Trigonal RuCo3Ag from first principles

RuCo3Ag was derived from IrCo3Pt (R3m; itself made from Co by substitution) by replacing Pt by Ag, then replacing Ir by Ru.

Structure relaxed by r2SCAN in the program VASP. Relaxed separately: PBEsol (VASP), the machine-learned potential MACE-MPA-0 and BEEF-vdW (VASP).

Computing times, on virtual CPUs of a shared Intel Xeon server
Method | k-points | One run
r2SCAN (VASP) | 15×15×15 | not given
PBEsol (VASP) | 15×15×15 | not given
BEEF-vdW (VASP) | 15×15×15 | not given
MACE-MPA-0 | n/a | under 1 s on 1 CPU
PBEsol+DMFT (w2dynamics) | 14×14×14 | 14 min on 16 CPUs
One run is the wall time to compute the 5-atom cell from scratch, at fixed geometry with those k-points, plus any analysis of its bands, orbitals and charges, which differs between methods. DMFT's k-points and times are for primitive cells, which can have fewer atoms, and one run covers its bands and all the iterations of its loop.

r2SCAN tends to overstate a metal's moments. BEEF-vdW is a GGA with nonlocal correlation for dispersion forces, fitted with surface chemistry in mind. The density of states is a broadened average over interpolated bands, and can be 20% or more from the value at the Fermi level itself. The spins were started parallel, and another order may lie lower.

Property | r2SCAN | PBEsol | MACE-MPA-0 | BEEF-vdW
Formation energy (eV/atom) | 0.276 | 0.281 | 0.281 | 0.289
Spin moment per atom (μB) | 1.30 | 0.90 | n/a | 1.03
Volume per atom (Å³) | 12.95 | 12.36 | 13.12 | 13.23
Bulk modulus (GPa) | n/a | n/a | 179 | n/a
Density of states at E_F (states/eV per atom) | 0.81 | 1.19 | n/a | 1.24

It has no band gap in r2SCAN, and the states at the Fermi level are mainly Co d and Ru d. Dynamical mean-field theory (PBEsol+DMFT in w2dynamics; U = 7.3 eV and J = 0.88 eV on Co d; U = 4.7 eV and J = 0.62 eV on Ru d) describes the paramagnet at 600 K. Such results depend on U and J. The paramagnet is a metal whose quasiparticles are damped, so its mass enhancement is rough. It has a mass enhancement of 2.8 and unscreened d moments of up to 1.3 μB.

At 0 K, MACE-MPA-0 finds no imaginary vibration in a supercell of 80 atoms. In r2SCAN it is unstable against its elements.

The crystal is trigonal (R3m). Its primitive cell in POSCAR format:
RuCo3Ag
1.0
-1.3186 2.2839 0
1.3186 2.2839 0
-1.3186 -0.7613 -10.7474
Co Ru Ag
3 1 1
Direct
0.5936 0.8127 0.2191
0.2014 0.5972 0.3957
0.4044 0.1912 0.7869
0.8014 0.3972 0.5958
0.9991 0.0017 0.0026